Relaxed structures: Mn2Fe5Co

In Mn2Fe5Co, one Co atom in 4 was replaced by Al or Ni. All runs used one cell of 32 atoms, in which the atoms and the lattice relaxed.

Mn2Fe5Co (I4/mmm), spin-polarized, relaxed in r2SCAN:
{"group": "I4/mmm", "cell": {"a": 5.817, "c": 5.811}, "sites": [["Co", "2a", 0, 0, 0], ["Fe", "2b", 0, 0, 0.5], ["Fe", "8f", 0.25, 0.25, 0.25], ["Mn", "4c", 0, 0.5, 0]]}

Mn2Fe5Co (I4/mmm), spin-polarized, relaxed in PBEsol:
{"group": "I4/mmm", "cell": {"a": 5.604, "c": 5.505}, "sites": [["Co", "2a", 0, 0, 0], ["Fe", "2b", 0, 0, 0.5], ["Fe", "8f", 0.25, 0.25, 0.25], ["Mn", "4c", 0, 0.5, 0]]}

Al substituting for Co in Mn2Fe5Co (I4/mmm), 1 in 4, spin-polarized, relaxed in r2SCAN:
{"group": "I4/mmm", "cell": {"a": 8.267, "c": 11.564}, "sites": [["Al", "2a", 0, 0, 0], ["Co", "2b", 0, 0, 0.5], ["Co", "4d", 0, 0.5, 0.25], ["Fe", "4c", 0, 0.5, 0], ["Fe", "4e", 0, 0, 0.2454], ["Fe", "16n", 0, 0.2466, 0.3753], ["Fe", "16n", 0, 0.2599, 0.1309], ["Mn", "8f", 0.25, 0.25, 0.25], ["Mn", "8h", 0.2446, 0.2446, 0]]}

Al substituting for Co in Mn2Fe5Co (I4/mmm), 1 in 4, spin-polarized, relaxed in PBEsol:
{"group": "I4/mmm", "cell": {"a": 7.937, "c": 11.029}, "sites": [["Al", "2a", 0, 0, 0], ["Co", "2b", 0, 0, 0.5], ["Co", "4d", 0, 0.5, 0.25], ["Fe", "4c", 0, 0.5, 0], ["Fe", "4e", 0, 0, 0.2478], ["Fe", "16n", 0, 0.249, 0.3753], ["Fe", "16n", 0, 0.2547, 0.1275], ["Mn", "8f", 0.25, 0.25, 0.25], ["Mn", "8h", 0.2479, 0.2479, 0]]}

Ni substituting for Co in Mn2Fe5Co (I4/mmm), 1 in 4, spin-polarized, relaxed in r2SCAN:
{"group": "I4/mmm", "cell": {"a": 8.225, "c": 11.608}, "sites": [["Co", "2b", 0, 0, 0.5], ["Co", "4d", 0, 0.5, 0.25], ["Fe", "4c", 0, 0.5, 0], ["Fe", "4e", 0, 0, 0.2489], ["Fe", "16n", 0, 0.2492, 0.3749], ["Fe", "16n", 0, 0.2525, 0.1263], ["Mn", "8f", 0.25, 0.25, 0.25], ["Mn", "8h", 0.2495, 0.2495, 0], ["Ni", "2a", 0, 0, 0]]}

Ni substituting for Co in Mn2Fe5Co (I4/mmm), 1 in 4, spin-polarized, relaxed in PBEsol:
{"group": "I4/mmm", "cell": {"a": 7.928, "c": 10.993}, "sites": [["Co", "2b", 0, 0, 0.5], ["Co", "4d", 0, 0.5, 0.25], ["Fe", "4c", 0, 0.5, 0], ["Fe", "4e", 0, 0, 0.2482], ["Fe", "16n", 0, 0.2495, 0.3751], ["Fe", "16n", 0, 0.2517, 0.1258], ["Mn", "8f", 0.25, 0.25, 0.25], ["Mn", "8h", 0.2486, 0.2486, 0], ["Ni", "2a", 0, 0, 0]]}
